Ca2CuAl3 (P63/mmc)

The starting structure is a calculated one from the Alexandria database (agm002328260).

Method
r2SCAN: meta-GGA DFT (VASP), gave the structure
PBEsol: plane-wave DFT (GPAW), relaxed for itself
SevenNet-l3i5: machine-learned potential, relaxed for itself

Computing times, on virtual CPUs of a shared Intel Xeon server
Method | k-points | One run
r2SCAN (VASP) | 7×7×4 | not given
r2SCAN (GPAW) | 7×7×4 | 3 min on 8 CPUs
PBEsol (GPAW) | 7×7×4 | 2.9 min on 2 CPUs
SCAN+rVV10 (VASP) | 7×7×4 | not given
SevenNet-l3i5 | n/a | under 1 s on 1 CPU
One run is the wall time to compute the 12-atom cell from scratch, at fixed geometry with those k-points, plus any analysis of its bands, orbitals and charges, which differs between methods.

The density of states is a broadened average over interpolated bands, and can be 20% or more from the value at the Fermi level itself.

Properties
Formation energy (eV/atom): r2SCAN gives −0.326, PBEsol gives −0.310, SevenNet-l3i5 gives −0.335
Volume per atom (Å³): r2SCAN gives 19.99, PBEsol gives 19.71, SevenNet-l3i5 gives 20.37
Bulk modulus (GPa): PBEsol gives 63, SevenNet-l3i5 gives 58
Density of states within 0.4 eV of E_F (states/eV per atom): r2SCAN gives 0.38, PBEsol gives 0.44
Shear modulus (GPa): PBEsol gives 45, SevenNet-l3i5 gives 26
Debye temperature from elasticity (K): PBEsol gives 460, SevenNet-l3i5 gives 356
Highest phonon at Γ (cm⁻¹): PBEsol gives 343, SevenNet-l3i5 gives 279

It has no band gap in r2SCAN.

Stability
At 0 K, PBEsol finds no imaginary vibration at the zone centre.

Structure
The crystal is hexagonal (P63/mmc). Its primitive cell in POSCAR format:
Ca2CuAl3
1.0
5.6187 0 0
-2.8094 4.866 0
0 0 8.7726
Al Ca Cu
6 4 2
Direct
0.8361 0.6722 0.25
0.1639 0.3278 0.75
0.1639 0.8361 0.75
0.8361 0.1639 0.25
0.3278 0.1639 0.25
0.6722 0.8361 0.75
0.3333 0.6667 0.0614
0.6667 0.3333 0.9386
0.6667 0.3333 0.5614
0.3333 0.6667 0.4386
0 0 0
0 0 0.5